Relaxed structures: HfTiSi2S8

A uniaxial stress strained HfTiSi2S8 along [100]. Positive strain is tensile. The atoms and the rest of the lattice relaxed, so that the only stress is the imposed one.

HfTiSi2S8 (I-4m2), relaxed in rev-vdW-DF2 (VASP):
{"group": "I-4m2", "cell": {"a": 8.069, "c": 7.37}, "sites": [["Hf", "2a", 0, 0, 0], ["S", "8i", 0, 0.187, 0.296], ["S", "8i", 0, 0.3189, 0.9583], ["Si", "2b", 0, 0, 0.5], ["Si", "2d", 0, 0.5, 0.75], ["Ti", "2c", 0, 0.5, 0.25]]}

HfTiSi2S8 (I-4m2), relaxed in r2SCAN+D3(BJ)-ATM (our DFT code):
{"group": "I-4m2", "cell": {"a": 8.077, "c": 7.325}, "sites": [["Hf", "2a", 0, 0, 0], ["S", "8i", 0, 0.1863, 0.2975], ["S", "8i", 0, 0.3195, 0.9572], ["Si", "2b", 0, 0, 0.5], ["Si", "2d", 0, 0.5, 0.75], ["Ti", "2c", 0, 0.5, 0.25]]}

HfTiSi2S8 (I-4m2), -0.75% uniaxial strain along [100], relaxed in r2SCAN (our DFT code):
{"group": "Imm2", "cell": {"a": 8.057, "b": 8.127, "c": 7.348}, "sites": [["Hf", "2a", 0, 0, 0.9999], ["S", "4c", 0.1802, 0.5, 0.5428], ["S", "4c", 0.1862, 0, 0.7026], ["S", "4d", 0, 0.1858, 0.2974], ["S", "4d", 0, 0.3197, 0.9572], ["Si", "2a", 0, 0, 0.499], ["Si", "2b", 0, 0.5, 0.751], ["Ti", "2b", 0, 0.5, 0.2502]]}

HfTiSi2S8 (I-4m2), -0.75% uniaxial strain along [100], relaxed in PBEsol (our DFT code):
{"group": "Imm2", "cell": {"a": 7.973, "b": 8.042, "c": 7.33}, "sites": [["Hf", "2a", 0, 0, 0.9998], ["S", "4c", 0.1806, 0.5, 0.5395], ["S", "4c", 0.1874, 0, 0.7053], ["S", "4d", 0, 0.1871, 0.2946], ["S", "4d", 0, 0.3192, 0.9605], ["Si", "2a", 0, 0, 0.499], ["Si", "2b", 0, 0.5, 0.7511], ["Ti", "2b", 0, 0.5, 0.2503]]}

HfTiSi2S8 (I-4m2), -0.75% uniaxial strain along [100], relaxed in rev-vdW-DF2 (VASP):
{"group": "Imm2", "cell": {"a": 8.009, "b": 8.078, "c": 7.381}, "sites": [["Hf", "2a", 0, 0, 0.9999], ["S", "4c", 0.1811, 0.5, 0.5416], ["S", "4c", 0.1872, 0, 0.704], ["S", "4d", 0, 0.1869, 0.2959], ["S", "4d", 0, 0.3188, 0.9584], ["Si", "2a", 0, 0, 0.499], ["Si", "2b", 0, 0.5, 0.751], ["Ti", "2b", 0, 0.5, 0.2503]]}

HfTiSi2S8 (I-4m2), -1.5% uniaxial strain along [100], relaxed in r2SCAN (our DFT code):
{"group": "Imm2", "cell": {"a": 7.996, "b": 8.136, "c": 7.36}, "sites": [["Hf", "2a", 0, 0, 0.9998], ["S", "4c", 0.1803, 0.5, 0.5428], ["S", "4c", 0.1865, 0, 0.7027], ["S", "4d", 0, 0.1857, 0.2973], ["S", "4d", 0, 0.3196, 0.9571], ["Si", "2a", 0, 0, 0.4981], ["Si", "2b", 0, 0.5, 0.752], ["Ti", "2b", 0, 0.5, 0.2504]]}

HfTiSi2S8 (I-4m2), -1.5% uniaxial strain along [100], relaxed in PBEsol (our DFT code):
{"group": "Imm2", "cell": {"a": 7.913, "b": 8.051, "c": 7.342}, "sites": [["Hf", "2a", 0, 0, 0.9996], ["S", "4c", 0.1805, 0.5, 0.5395], ["S", "4c", 0.1876, 0, 0.7053], ["S", "4d", 0, 0.1871, 0.2944], ["S", "4d", 0, 0.3191, 0.9605], ["Si", "2a", 0, 0, 0.4979], ["Si", "2b", 0, 0.5, 0.7521], ["Ti", "2b", 0, 0.5, 0.2506]]}

HfTiSi2S8 (I-4m2), -1.5% uniaxial strain along [100], relaxed in rev-vdW-DF2 (VASP):
{"group": "Imm2", "cell": {"a": 7.948, "b": 8.087, "c": 7.393}, "sites": [["Hf", "2a", 0, 0, 0.9996], ["S", "4c", 0.181, 0.5, 0.5416], ["S", "4c", 0.1875, 0, 0.704], ["S", "4d", 0, 0.1869, 0.2958], ["S", "4d", 0, 0.3187, 0.9584], ["Si", "2a", 0, 0, 0.498], ["Si", "2b", 0, 0.5, 0.7521], ["Ti", "2b", 0, 0.5, 0.2506]]}

HfTiSi2S8 (I-4m2), -2.25% uniaxial strain along [100], relaxed in r2SCAN (our DFT code):
{"group": "Imm2", "cell": {"a": 7.935, "b": 8.146, "c": 7.372}, "sites": [["Hf", "2a", 0, 0, 0.9996], ["S", "4c", 0.1802, 0.5, 0.5428], ["S", "4c", 0.1868, 0, 0.7027], ["S", "4d", 0, 0.1857, 0.2973], ["S", "4d", 0, 0.3195, 0.9571], ["Si", "2a", 0, 0, 0.497], ["Si", "2b", 0, 0.5, 0.7531], ["Ti", "2b", 0, 0.5, 0.2508]]}

HfTiSi2S8 (I-4m2), -2.25% uniaxial strain along [100], relaxed in PBEsol (our DFT code):
{"group": "Imm2", "cell": {"a": 7.852, "b": 8.06, "c": 7.353}, "sites": [["Hf", "2a", 0, 0, 0.9994], ["S", "4c", 0.1804, 0.5, 0.5396], ["S", "4c", 0.1878, 0, 0.7053], ["S", "4d", 0, 0.187, 0.2943], ["S", "4d", 0, 0.319, 0.9606], ["Si", "2a", 0, 0, 0.4969], ["Si", "2b", 0, 0.5, 0.7532], ["Ti", "2b", 0, 0.5, 0.251]]}

HfTiSi2S8 (I-4m2), -2.25% uniaxial strain along [100], relaxed in rev-vdW-DF2 (VASP):
{"group": "Imm2", "cell": {"a": 7.888, "b": 8.096, "c": 7.405}, "sites": [["Hf", "2a", 0, 0, 0.9993], ["S", "4c", 0.1809, 0.5, 0.5416], ["S", "4c", 0.1877, 0, 0.704], ["S", "4d", 0, 0.1869, 0.2957], ["S", "4d", 0, 0.3185, 0.9584], ["Si", "2a", 0, 0, 0.4969], ["Si", "2b", 0, 0.5, 0.7532], ["Ti", "2b", 0, 0.5, 0.2511]]}

HfTiSi2S8 (I-4m2), -2.25% uniaxial strain along [100], relaxed in r2SCAN+D3(BJ)-ATM (our DFT code):
{"group": "Imm2", "cell": {"a": 7.896, "b": 8.105, "c": 7.361}, "sites": [["Hf", "2a", 0, 0, 0.9995], ["S", "4c", 0.1804, 0.5, 0.5427], ["S", "4c", 0.1872, 0, 0.7026], ["S", "4d", 0, 0.1862, 0.2972], ["S", "4d", 0, 0.3192, 0.9571], ["Si", "2a", 0, 0, 0.497], ["Si", "2b", 0, 0.5, 0.7531], ["Ti", "2b", 0, 0.5, 0.2509]]}

HfTiSi2S8 (I-4m2), -2.25% uniaxial strain along [100], other dimensions held, relaxed in r2SCAN (our DFT code):
{"group": "Imm2", "cell": {"a": 7.935, "b": 8.118, "c": 7.337}, "sites": [["Hf", "2a", 0, 0, 0.9996], ["S", "4c", 0.1805, 0.5, 0.5427], ["S", "4c", 0.1871, 0, 0.7025], ["S", "4d", 0, 0.1862, 0.2974], ["S", "4d", 0, 0.3192, 0.9571], ["Si", "2a", 0, 0, 0.4974], ["Si", "2b", 0, 0.5, 0.7527], ["Ti", "2b", 0, 0.5, 0.2507]]}

HfTiSi2S8 (I-4m2), -2.25% uniaxial strain along [100], other dimensions held, relaxed in PBEsol (our DFT code):
{"group": "Imm2", "cell": {"a": 7.852, "b": 8.033, "c": 7.318}, "sites": [["Hf", "2a", 0, 0, 0.9995], ["S", "4c", 0.1806, 0.5, 0.5395], ["S", "4c", 0.1881, 0, 0.7052], ["S", "4d", 0, 0.1875, 0.2945], ["S", "4d", 0, 0.3188, 0.9606], ["Si", "2a", 0, 0, 0.4972], ["Si", "2b", 0, 0.5, 0.7529], ["Ti", "2b", 0, 0.5, 0.2508]]}

HfTiSi2S8 (I-4m2), -2.25% uniaxial strain along [100], other dimensions held, relaxed in rev-vdW-DF2 (VASP):
{"group": "Imm2", "cell": {"a": 7.888, "b": 8.069, "c": 7.37}, "sites": [["Hf", "2a", 0, 0, 0.9994], ["S", "4c", 0.1811, 0.5, 0.5416], ["S", "4c", 0.188, 0, 0.7039], ["S", "4d", 0, 0.1873, 0.2959], ["S", "4d", 0, 0.3183, 0.9584], ["Si", "2a", 0, 0, 0.4973], ["Si", "2b", 0, 0.5, 0.7528], ["Ti", "2b", 0, 0.5, 0.2509]]}
